Relaxed structures: La2Zr2O5Te2

Hydrostatic pressure was applied to La2Zr2O5Te2. The atoms and the lattice relaxed at each pressure.

La2Zr2O5Te2 (I4/mmm), relaxed in r2SCAN+rVV10:
{"group": "I4/mmm", "cell": {"a": 4.111, "c": 26.725}, "sites": [["La", "4e", 0, 0, 0.3493], ["O", "2a", 0, 0, 0], ["O", "8g", 0, 0.5, 0.0914], ["Te", "4e", 0, 0, 0.2009], ["Zr", "4e", 0, 0, 0.0728]]}

La2Zr2O5Te2 (I4/mmm), at 3 GPa, relaxed in HSE06:
{"group": "I4/mmm", "cell": {"a": 4.087, "c": 25.879}, "sites": [["La", "4e", 0, 0, 0.3459], ["O", "2a", 0, 0, 0], ["O", "8g", 0, 0.5, 0.0934], ["Te", "4e", 0, 0, 0.2046], ["Zr", "4e", 0, 0, 0.0745]]}

La2Zr2O5Te2 (I4/mmm), at 3 GPa, relaxed in PBEsol:
{"group": "I4/mmm", "cell": {"a": 4.078, "c": 25.437}, "sites": [["La", "4e", 0, 0, 0.344], ["O", "2a", 0, 0, 0], ["O", "8g", 0, 0.5, 0.0951], ["Te", "4e", 0, 0, 0.2066], ["Zr", "4e", 0, 0, 0.076]]}

La2Zr2O5Te2 (I4/mmm), at 3 GPa, relaxed in r2SCAN:
{"group": "I4/mmm", "cell": {"a": 4.102, "c": 26.073}, "sites": [["La", "4e", 0, 0, 0.3465], ["O", "2a", 0, 0, 0], ["O", "8g", 0, 0.5, 0.093], ["Te", "4e", 0, 0, 0.2037], ["Zr", "4e", 0, 0, 0.0743]]}

La2Zr2O5Te2 (I4/mmm), at 3 GPa, relaxed in r2SCAN+rVV10:
{"group": "I4/mmm", "cell": {"a": 4.095, "c": 25.841}, "sites": [["La", "4e", 0, 0, 0.3454], ["O", "2a", 0, 0, 0], ["O", "8g", 0, 0.5, 0.0937], ["Te", "4e", 0, 0, 0.2048], ["Zr", "4e", 0, 0, 0.0748]]}

La2Zr2O5Te2 (I4/mmm), at 6 GPa, relaxed in HSE06:
{"group": "I4/mmm", "cell": {"a": 4.066, "c": 25.409}, "sites": [["La", "4e", 0, 0, 0.3441], ["O", "2a", 0, 0, 0], ["O", "8g", 0, 0.5, 0.0945], ["Te", "4e", 0, 0, 0.2064], ["Zr", "4e", 0, 0, 0.0755]]}

La2Zr2O5Te2 (I4/mmm), at 6 GPa, relaxed in PBEsol:
{"group": "I4/mmm", "cell": {"a": 4.053, "c": 25.114}, "sites": [["La", "4e", 0, 0, 0.343], ["O", "2a", 0, 0, 0], ["O", "8g", 0, 0.5, 0.0958], ["Te", "4e", 0, 0, 0.2077], ["Zr", "4e", 0, 0, 0.0766]]}

La2Zr2O5Te2 (I4/mmm), at 6 GPa, relaxed in r2SCAN:
{"group": "I4/mmm", "cell": {"a": 4.081, "c": 25.553}, "sites": [["La", "4e", 0, 0, 0.3444], ["O", "2a", 0, 0, 0], ["O", "8g", 0, 0.5, 0.0943], ["Te", "4e", 0, 0, 0.2057], ["Zr", "4e", 0, 0, 0.0754]]}

La2Zr2O5Te2 (I4/mmm), at 6 GPa, relaxed in r2SCAN+rVV10:
{"group": "I4/mmm", "cell": {"a": 4.073, "c": 25.416}, "sites": [["La", "4e", 0, 0, 0.3439], ["O", "2a", 0, 0, 0], ["O", "8g", 0, 0.5, 0.0947], ["Te", "4e", 0, 0, 0.2063], ["Zr", "4e", 0, 0, 0.0757]]}

La2Zr2O5Te2 (I4/mmm), at 9 GPa, relaxed in HSE06:
{"group": "I4/mmm", "cell": {"a": 4.044, "c": 25.103}, "sites": [["La", "4e", 0, 0, 0.3431], ["O", "2a", 0, 0, 0], ["O", "8g", 0, 0.5, 0.0952], ["Te", "4e", 0, 0, 0.2074], ["Zr", "4e", 0, 0, 0.0761]]}

La2Zr2O5Te2 (I4/mmm), at 9 GPa, relaxed in PBEsol:
{"group": "I4/mmm", "cell": {"a": 4.029, "c": 24.859}, "sites": [["La", "4e", 0, 0, 0.3423], ["O", "2a", 0, 0, 0], ["O", "8g", 0, 0.5, 0.0963], ["Te", "4e", 0, 0, 0.2084], ["Zr", "4e", 0, 0, 0.077]]}

La2Zr2O5Te2 (I4/mmm), at 9 GPa, relaxed in r2SCAN:
{"group": "I4/mmm", "cell": {"a": 4.06, "c": 25.219}, "sites": [["La", "4e", 0, 0, 0.3433], ["O", "2a", 0, 0, 0], ["O", "8g", 0, 0.5, 0.095], ["Te", "4e", 0, 0, 0.2068], ["Zr", "4e", 0, 0, 0.076]]}

La2Zr2O5Te2 (I4/mmm), at 9 GPa, relaxed in r2SCAN+rVV10:
{"group": "I4/mmm", "cell": {"a": 4.051, "c": 25.12}, "sites": [["La", "4e", 0, 0, 0.343], ["O", "2a", 0, 0, 0], ["O", "8g", 0, 0.5, 0.0953], ["Te", "4e", 0, 0, 0.2072], ["Zr", "4e", 0, 0, 0.0762]]}

La2Zr2O5Te2 (I4/mmm), at 12 GPa, relaxed in HSE06:
{"group": "I4/mmm", "cell": {"a": 4.023, "c": 24.86}, "sites": [["La", "4e", 0, 0, 0.3424], ["O", "2a", 0, 0, 0], ["O", "8g", 0, 0.5, 0.0957], ["Te", "4e", 0, 0, 0.2081], ["Zr", "4e", 0, 0, 0.0765]]}

La2Zr2O5Te2 (I4/mmm), at 12 GPa, relaxed in PBEsol:
{"group": "I4/mmm", "cell": {"a": 4.007, "c": 24.656}, "sites": [["La", "4e", 0, 0, 0.3417], ["O", "2a", 0, 0, 0], ["O", "8g", 0, 0.5, 0.0967], ["Te", "4e", 0, 0, 0.2089], ["Zr", "4e", 0, 0, 0.0773]]}

La2Zr2O5Te2 (I4/mmm), at 12 GPa, relaxed in r2SCAN:
{"group": "I4/mmm", "cell": {"a": 4.038, "c": 24.961}, "sites": [["La", "4e", 0, 0, 0.3426], ["O", "2a", 0, 0, 0], ["O", "8g", 0, 0.5, 0.0955], ["Te", "4e", 0, 0, 0.2076], ["Zr", "4e", 0, 0, 0.0765]]}

La2Zr2O5Te2 (I4/mmm), at 12 GPa, relaxed in r2SCAN+rVV10:
{"group": "I4/mmm", "cell": {"a": 4.029, "c": 24.883}, "sites": [["La", "4e", 0, 0, 0.3423], ["O", "2a", 0, 0, 0], ["O", "8g", 0, 0.5, 0.0958], ["Te", "4e", 0, 0, 0.2079], ["Zr", "4e", 0, 0, 0.0766]]}
